Relaxed structures: PdAl

In PdAl, one Al atom in 16 was replaced by Si, Cd or Sn. All runs used one cell of 32 atoms, in which the atoms and the lattice relaxed.

Si substituting for Al in PdAl (P213), 1 in 16, relaxed in r2SCAN:
{"group": "R3", "cell": {"a": 13.758, "c": 8.394}, "sites": [["Al", "9b", 0.0521, 0.3533, 0.1988], ["Al", "9b", 0.0523, 0.8527, 0.1974], ["Al", "9b", 0.1347, 0.1143, 0.8663], ["Al", "9b", 0.1447, 0.6978, 0.1986], ["Al", "9b", 0.1664, 0.3335, 0.739], ["Pd", "3a", 0, 0, 0.108], ["Pd", "9b", 0.0146, 0.1303, 0.6287], ["Pd", "9b", 0.0153, 0.6322, 0.6319], ["Pd", "9b", 0.0343, 0.2163, 0.9649], ["Pd", "9b", 0.1668, 0.3338, 0.4356], ["Pd", "9b", 0.1836, 0.4684, 0.9674], ["Si", "3a", 0, 0, 0.4063]]}

Si substituting for Al in PdAl (P213), 1 in 16, relaxed in PBEsol:
{"group": "R3", "cell": {"a": 13.719, "c": 8.369}, "sites": [["Al", "9b", 0.0521, 0.3534, 0.1987], ["Al", "9b", 0.0523, 0.8528, 0.1977], ["Al", "9b", 0.1348, 0.1143, 0.866], ["Al", "9b", 0.1446, 0.6976, 0.1984], ["Al", "9b", 0.1664, 0.3336, 0.7392], ["Pd", "3a", 0, 0, 0.108], ["Pd", "9b", 0.0145, 0.1303, 0.6285], ["Pd", "9b", 0.0152, 0.6322, 0.6319], ["Pd", "9b", 0.0344, 0.2162, 0.9649], ["Pd", "9b", 0.1668, 0.3339, 0.4358], ["Pd", "9b", 0.1834, 0.4683, 0.9674], ["Si", "3a", 0, 0, 0.4063]]}

Si substituting for Al in PdAl (P213), 1 in 16, relaxed in HSE06:
{"group": "R3", "cell": {"a": 13.757, "c": 8.387}, "sites": [["Al", "9b", 0.0524, 0.3539, 0.1985], ["Al", "9b", 0.0526, 0.8533, 0.1976], ["Al", "9b", 0.1351, 0.1141, 0.8662], ["Al", "9b", 0.1442, 0.6973, 0.198], ["Al", "9b", 0.1665, 0.3336, 0.7399], ["Pd", "3a", 0, 0, 0.1095], ["Pd", "9b", 0.0137, 0.1298, 0.6281], ["Pd", "9b", 0.0145, 0.6319, 0.6315], ["Pd", "9b", 0.0348, 0.2159, 0.9644], ["Pd", "9b", 0.1668, 0.3339, 0.4367], ["Pd", "9b", 0.1825, 0.4677, 0.9669], ["Si", "3a", 0, 0, 0.4072]]}

Cd substituting for Al in PdAl (P213), 1 in 16, relaxed in r2SCAN:
{"group": "R3", "cell": {"a": 13.771, "c": 8.533}, "sites": [["Al", "9b", 0.0527, 0.8543, 0.1953], ["Al", "9b", 0.0528, 0.3545, 0.1965], ["Al", "9b", 0.1369, 0.1164, 0.8647], ["Al", "9b", 0.1479, 0.6998, 0.2], ["Al", "9b", 0.1654, 0.8316, 0.7376], ["Cd", "3a", 0, 0, 0.4079], ["Pd", "3a", 0, 0, 0.0917], ["Pd", "9b", 0.0024, 0.5015, 0.1025], ["Pd", "9b", 0.0138, 0.6318, 0.6328], ["Pd", "9b", 0.0164, 0.138, 0.6436], ["Pd", "9b", 0.0336, 0.2158, 0.9668], ["Pd", "9b", 0.1779, 0.4602, 0.9604]]}

Cd substituting for Al in PdAl (P213), 1 in 16, relaxed in PBEsol:
{"group": "R3", "cell": {"a": 13.728, "c": 8.501}, "sites": [["Al", "9b", 0.0525, 0.8548, 0.1962], ["Al", "9b", 0.0527, 0.3547, 0.1965], ["Al", "9b", 0.1368, 0.1162, 0.8646], ["Al", "9b", 0.1481, 0.6995, 0.1993], ["Al", "9b", 0.1654, 0.8317, 0.7378], ["Cd", "3a", 0, 0, 0.4075], ["Pd", "3a", 0, 0, 0.0917], ["Pd", "9b", 0.0019, 0.5014, 0.1026], ["Pd", "9b", 0.0136, 0.6318, 0.6328], ["Pd", "9b", 0.0161, 0.1378, 0.6431], ["Pd", "9b", 0.0338, 0.2157, 0.9667], ["Pd", "9b", 0.1776, 0.46, 0.9606]]}

Cd substituting for Al in PdAl (P213), 1 in 16, relaxed in HSE06:
{"group": "R3", "cell": {"a": 13.756, "c": 8.552}, "sites": [["Al", "9b", 0.053, 0.8549, 0.1951], ["Al", "9b", 0.0532, 0.3551, 0.196], ["Al", "9b", 0.1371, 0.1161, 0.8642], ["Al", "9b", 0.1475, 0.6997, 0.1997], ["Al", "9b", 0.1654, 0.8317, 0.7384], ["Cd", "3a", 0, 0, 0.4083], ["Pd", "3a", 0, 0, 0.0919], ["Pd", "9b", 0.0024, 0.5016, 0.104], ["Pd", "9b", 0.013, 0.6313, 0.6325], ["Pd", "9b", 0.0157, 0.1379, 0.6438], ["Pd", "9b", 0.034, 0.2156, 0.9666], ["Pd", "9b", 0.177, 0.4598, 0.9597]]}

Sn substituting for Al in PdAl (P213), 1 in 16, relaxed in r2SCAN:
{"group": "R3", "cell": {"a": 13.817, "c": 8.495}, "sites": [["Al", "9b", 0.0517, 0.3536, 0.1974], ["Al", "9b", 0.0538, 0.8529, 0.1936], ["Al", "9b", 0.137, 0.1164, 0.8661], ["Al", "9b", 0.1445, 0.6994, 0.2016], ["Al", "9b", 0.166, 0.8324, 0.7381], ["Pd", "3a", 0, 0, 0.094], ["Pd", "9b", 0.0018, 0.5012, 0.103], ["Pd", "9b", 0.0139, 0.6313, 0.6322], ["Pd", "9b", 0.0148, 0.1358, 0.6395], ["Pd", "9b", 0.0337, 0.2158, 0.9652], ["Pd", "9b", 0.179, 0.4617, 0.9633], ["Sn", "3a", 0, 0, 0.4063]]}

Sn substituting for Al in PdAl (P213), 1 in 16, relaxed in PBEsol:
{"group": "R3", "cell": {"a": 13.775, "c": 8.469}, "sites": [["Al", "9b", 0.0517, 0.3538, 0.1973], ["Al", "9b", 0.0537, 0.8531, 0.194], ["Al", "9b", 0.1369, 0.1162, 0.8659], ["Al", "9b", 0.1445, 0.6991, 0.2012], ["Al", "9b", 0.166, 0.8324, 0.7383], ["Pd", "3a", 0, 0, 0.0942], ["Pd", "9b", 0.0016, 0.5011, 0.1031], ["Pd", "9b", 0.0138, 0.6312, 0.6322], ["Pd", "9b", 0.0147, 0.1357, 0.6393], ["Pd", "9b", 0.0338, 0.2158, 0.9652], ["Pd", "9b", 0.1789, 0.4616, 0.9633], ["Sn", "3a", 0, 0, 0.4064]]}

Sn substituting for Al in PdAl (P213), 1 in 16, relaxed in HSE06:
{"group": "R3", "cell": {"a": 13.815, "c": 8.491}, "sites": [["Al", "9b", 0.0519, 0.3542, 0.1971], ["Al", "9b", 0.054, 0.8534, 0.1936], ["Al", "9b", 0.1371, 0.1159, 0.866], ["Al", "9b", 0.1439, 0.6989, 0.201], ["Al", "9b", 0.166, 0.8326, 0.7391], ["Pd", "3a", 0, 0, 0.095], ["Pd", "9b", 0.0015, 0.5012, 0.1042], ["Pd", "9b", 0.0132, 0.631, 0.6319], ["Pd", "9b", 0.0138, 0.1352, 0.6388], ["Pd", "9b", 0.0342, 0.2155, 0.9648], ["Pd", "9b", 0.1781, 0.4615, 0.9629], ["Sn", "3a", 0, 0, 0.4067]]}
